Relaxed structures: CuTaVO6

The Ta and V atoms of CuTaVO6 were arranged in different patterns on the sites that they share. All patterns used one cell of 18 atoms with 4 of these sites, and the atoms and the lattice relaxed.

CuTaVO6 (P1), spin-polarized, not the ground state, relaxed in r2SCAN (VASP):
18
Lattice="-2.2029 4.6337 0.4765 -1.0555 -2.7093 5.7287 5.2562 4.8465 0.3106" pbc="T T T"
Cu -0.022 0.035 0.016
Cu 1.505 4.775 0.41
O 3.869 3.507 0.904
O 0.14 3.401 0.987
O 0.116 0.805 1.805
O 1.643 5.545 2.198
V 0.049 2.447 2.337
O 1.983 2.73 2.695
V 1.576 7.187 2.73
O -1.747 2.623 2.778
O 3.776 4.108 3.604
O 0.047 4.001 3.687
Ta 0.39 -0.425 3.755
Ta 1.917 4.315 4.148
O 0.329 1.344 4.36
O 1.856 6.084 4.753
O 1.906 3.265 5.635
O -1.824 3.158 5.718

CuTaVO6 (P-1), P-1 order with 67% unlike pairs, spin-polarized, not the ground state, relaxed in PBEsol (VASP):
{"group": "P-1", "cell": {"a": 5.149, "b": 6.4, "c": 7.151, "alpha": 68.89, "beta": 72.25, "gamma": 76.63}, "sites": [["Cu", "1a", 0, 0, 0], ["Cu", "1f", 0.5, 0, 0.5], ["O", "2i", 0.0153, 0.8819, 0.7738], ["O", "2i", 0.148, 0.7159, 0.1542], ["O", "2i", 0.246, 0.4344, 0.9399], ["O", "2i", 0.2495, 0.5747, 0.5733], ["O", "2i", 0.3157, 0.2969, 0.3421], ["O", "2i", 0.4646, 0.0969, 0.7297], ["Ta", "2i", 0.4444, 0.6401, 0.2758], ["V", "2i", 0.0519, 0.3627, 0.2167]]}

CuTaVO6 (P-1), P-1 order with 33% unlike pairs, spin-polarized, not the ground state, relaxed in r2SCAN (VASP):
{"group": "P-1", "cell": {"a": 5.188, "b": 6.538, "c": 7.126, "alpha": 68.21, "beta": 71.91, "gamma": 75.62}, "sites": [["Cu", "2i", 0.2802, 0.007, 0.2381], ["O", "2i", 0.0029, 0.4254, 0.6763], ["O", "2i", 0.0992, 0.2942, 0.0956], ["O", "2i", 0.2249, 0.112, 0.4806], ["O", "2i", 0.285, 0.9026, 0.0105], ["O", "2i", 0.444, 0.7241, 0.4029], ["O", "2i", 0.492, 0.431, 0.1924], ["Ta", "2i", 0.1933, 0.642, 0.0306], ["V", "2i", 0.2975, 0.3465, 0.4756]]}

CuTaVO6 (P-1), P-1 order with 33% unlike pairs, spin-polarized, not the ground state, relaxed in PBEsol (VASP):
{"group": "P-1", "cell": {"a": 5.178, "b": 6.481, "c": 7.13, "alpha": 68.65, "beta": 72.15, "gamma": 75.44}, "sites": [["Cu", "2i", 0.2789, 0.0064, 0.2407], ["O", "2i", 0.0041, 0.4248, 0.6757], ["O", "2i", 0.1007, 0.2952, 0.0958], ["O", "2i", 0.2317, 0.115, 0.4738], ["O", "2i", 0.2817, 0.9017, 0.0175], ["O", "2i", 0.439, 0.7212, 0.4049], ["O", "2i", 0.4944, 0.4316, 0.1912], ["Ta", "2i", 0.1925, 0.6391, 0.0329], ["V", "2i", 0.3002, 0.3513, 0.4733]]}
